Relaxed structures: CoNiCu3Al5

In CoNiCu3Al5, every Co atom was replaced by Ru, Ir or Pt. Each began in the structure of CoNiCu3Al5, and the atoms and the lattice relaxed within its symmetry.

CoNiCu3Al5 (P4mm), spin-polarized, relaxed in PBEsol:
{"group": "P4mm", "cell": {"a": 2.899, "c": 14.628}, "sites": [["Al", "1a", 0, 0, 0.0008], ["Al", "1a", 0, 0, 0.2084], ["Al", "1a", 0, 0, 0.3939], ["Al", "1a", 0, 0, 0.603], ["Al", "1a", 0, 0, 0.7938], ["Co", "1b", 0.5, 0.5, 0.3002], ["Cu", "1b", 0.5, 0.5, 0.1038], ["Cu", "1b", 0.5, 0.5, 0.4984], ["Cu", "1b", 0.5, 0.5, 0.8974], ["Ni", "1b", 0.5, 0.5, 0.7003]]}

CoNiCu3Al5 (P4mm), spin-polarized, relaxed in HSE06:
{"group": "P4mm", "cell": {"a": 2.919, "c": 14.756}, "sites": [["Al", "1a", 0, 0, 0.0007], ["Al", "1a", 0, 0, 0.2114], ["Al", "1a", 0, 0, 0.3932], ["Al", "1a", 0, 0, 0.6038], ["Al", "1a", 0, 0, 0.7907], ["Co", "1b", 0.5, 0.5, 0.3011], ["Cu", "1b", 0.5, 0.5, 0.1053], ["Cu", "1b", 0.5, 0.5, 0.498], ["Cu", "1b", 0.5, 0.5, 0.896], ["Ni", "1b", 0.5, 0.5, 0.6998]]}

RuNiCu3Al5 (P4mm), relaxed in HSE06:
{"group": "P4mm", "cell": {"a": 2.98, "c": 14.606}, "sites": [["Al", "1a", 0, 0, 0.208], ["Al", "1a", 0, 0, 0.3969], ["Al", "1a", 0, 0, 0.6051], ["Al", "1a", 0, 0, 0.7907], ["Al", "1a", 0, 0, 0.9988], ["Cu", "1b", 0.5, 0.5, 0.1013], ["Cu", "1b", 0.5, 0.5, 0.5018], ["Cu", "1b", 0.5, 0.5, 0.8943], ["Ni", "1b", 0.5, 0.5, 0.7021], ["Ru", "1b", 0.5, 0.5, 0.3011]]}

IrNiCu3Al5 (P4mm), relaxed in HSE06:
{"group": "P4mm", "cell": {"a": 2.945, "c": 14.899}, "sites": [["Al", "1a", 0, 0, 0.2004], ["Al", "1a", 0, 0, 0.4053], ["Al", "1a", 0, 0, 0.6071], ["Al", "1a", 0, 0, 0.7904], ["Al", "1a", 0, 0, 0.9963], ["Cu", "1b", 0.5, 0.5, 0.0964], ["Cu", "1b", 0.5, 0.5, 0.507], ["Cu", "1b", 0.5, 0.5, 0.8947], ["Ir", "1b", 0.5, 0.5, 0.3017], ["Ni", "1b", 0.5, 0.5, 0.7008]]}

PtNiCu3Al5 (P4mm), relaxed in HSE06:
{"group": "P4mm", "cell": {"a": 2.976, "c": 14.85}, "sites": [["Al", "1a", 0, 0, 0.1968], ["Al", "1a", 0, 0, 0.4086], ["Al", "1a", 0, 0, 0.6093], ["Al", "1a", 0, 0, 0.7908], ["Al", "1a", 0, 0, 0.9942], ["Cu", "1b", 0.5, 0.5, 0.0935], ["Cu", "1b", 0.5, 0.5, 0.5097], ["Cu", "1b", 0.5, 0.5, 0.8941], ["Ni", "1b", 0.5, 0.5, 0.7018], ["Pt", "1b", 0.5, 0.5, 0.3012]]}
